Relaxed structures: Al3PAs2

Hydrostatic pressure was applied to Al3PAs2. The atoms and the lattice relaxed at each pressure.

Al3PAs2 (I-4m2), relaxed in r2SCAN (VASP):
{"group": "I-4m2", "cell": {"a": 3.967, "c": 16.806}, "sites": [["Al", "2a", 0, 0, 0], ["Al", "4e", 0, 0, 0.3295], ["As", "4f", 0, 0.5, 0.0852], ["P", "2d", 0, 0.5, 0.75]]}

Al3PAs2 (I-4m2), relaxed in PBEsol+D3(BJ) (GPAW):
{"group": "I-4m2", "cell": {"a": 3.94, "c": 16.67}, "sites": [["Al", "2a", 0, 0, 0], ["Al", "4e", 0, 0, 0.3293], ["As", "4f", 0, 0.5, 0.0854], ["P", "2d", 0, 0.5, 0.75]]}

Al3PAs2 (I-4m2), relaxed in vdW-DF3-opt1 (Quantum ESPRESSO):
{"group": "I-4m2", "cell": {"a": 3.972, "c": 16.817}, "sites": [["Al", "2a", 0, 0, 0], ["Al", "4e", 0, 0, 0.33], ["As", "4f", 0, 0.5, 0.085], ["P", "2d", 0, 0.5, 0.75]]}

Al3PAs2 (I-4m2), at 1 GPa, relaxed in r2SCAN (VASP):
{"group": "I-4m2", "cell": {"a": 3.951, "c": 16.738}, "sites": [["Al", "2a", 0, 0, 0], ["Al", "4e", 0, 0, 0.3295], ["As", "4f", 0, 0.5, 0.0852], ["P", "2d", 0, 0.5, 0.75]]}

Al3PAs2 (I-4m2), at 1 GPa, relaxed in PBEsol (VASP):
{"group": "I-4m2", "cell": {"a": 3.953, "c": 16.732}, "sites": [["Al", "2a", 0, 0, 0], ["Al", "4e", 0, 0, 0.3293], ["As", "4f", 0, 0.5, 0.0854], ["P", "2d", 0, 0.5, 0.75]]}

Al3PAs2 (I-4m2), at 1 GPa, relaxed in PBEsol+D3(BJ) (GPAW):
{"group": "I-4m2", "cell": {"a": 3.924, "c": 16.602}, "sites": [["Al", "2a", 0, 0, 0], ["Al", "4e", 0, 0, 0.3293], ["As", "4f", 0, 0.5, 0.0854], ["P", "2d", 0, 0.5, 0.75]]}

Al3PAs2 (I-4m2), at 1 GPa, relaxed in vdW-DF3-opt1 (Quantum ESPRESSO):
{"group": "I-4m2", "cell": {"a": 3.955, "c": 16.745}, "sites": [["Al", "2a", 0, 0, 0], ["Al", "4e", 0, 0, 0.3299], ["As", "4f", 0, 0.5, 0.085], ["P", "2d", 0, 0.5, 0.75]]}

Al3PAs2 (I-4m2), at 2 GPa, relaxed in r2SCAN (VASP):
{"group": "I-4m2", "cell": {"a": 3.936, "c": 16.673}, "sites": [["Al", "2a", 0, 0, 0], ["Al", "4e", 0, 0, 0.3295], ["As", "4f", 0, 0.5, 0.0853], ["P", "2d", 0, 0.5, 0.75]]}

Al3PAs2 (I-4m2), at 2 GPa, relaxed in PBEsol (VASP):
{"group": "I-4m2", "cell": {"a": 3.938, "c": 16.663}, "sites": [["Al", "2a", 0, 0, 0], ["Al", "4e", 0, 0, 0.3293], ["As", "4f", 0, 0.5, 0.0854], ["P", "2d", 0, 0.5, 0.75]]}

Al3PAs2 (I-4m2), at 2 GPa, relaxed in PBEsol+D3(BJ) (GPAW):
{"group": "I-4m2", "cell": {"a": 3.909, "c": 16.538}, "sites": [["Al", "2a", 0, 0, 0], ["Al", "4e", 0, 0, 0.3293], ["As", "4f", 0, 0.5, 0.0854], ["P", "2d", 0, 0.5, 0.75]]}

Al3PAs2 (I-4m2), at 2 GPa, relaxed in vdW-DF3-opt1 (Quantum ESPRESSO):
{"group": "I-4m2", "cell": {"a": 3.939, "c": 16.677}, "sites": [["Al", "2a", 0, 0, 0], ["Al", "4e", 0, 0, 0.3299], ["As", "4f", 0, 0.5, 0.085], ["P", "2d", 0, 0.5, 0.75]]}

Al3PAs2 (I-4m2), at 3 GPa, relaxed in r2SCAN (VASP):
{"group": "I-4m2", "cell": {"a": 3.922, "c": 16.611}, "sites": [["Al", "2a", 0, 0, 0], ["Al", "4e", 0, 0, 0.3295], ["As", "4f", 0, 0.5, 0.0853], ["P", "2d", 0, 0.5, 0.75]]}

Al3PAs2 (I-4m2), at 3 GPa, relaxed in PBEsol (VASP):
{"group": "I-4m2", "cell": {"a": 3.923, "c": 16.598}, "sites": [["Al", "2a", 0, 0, 0], ["Al", "4e", 0, 0, 0.3293], ["As", "4f", 0, 0.5, 0.0854], ["P", "2d", 0, 0.5, 0.75]]}

Al3PAs2 (I-4m2), at 3 GPa, relaxed in PBEsol+D3(BJ) (GPAW):
{"group": "I-4m2", "cell": {"a": 3.895, "c": 16.477}, "sites": [["Al", "2a", 0, 0, 0], ["Al", "4e", 0, 0, 0.3293], ["As", "4f", 0, 0.5, 0.0854], ["P", "2d", 0, 0.5, 0.75]]}

Al3PAs2 (I-4m2), at 3 GPa, relaxed in vdW-DF3-opt1 (Quantum ESPRESSO):
{"group": "I-4m2", "cell": {"a": 3.924, "c": 16.612}, "sites": [["Al", "2a", 0, 0, 0], ["Al", "4e", 0, 0, 0.3299], ["As", "4f", 0, 0.5, 0.0851], ["P", "2d", 0, 0.5, 0.75]]}
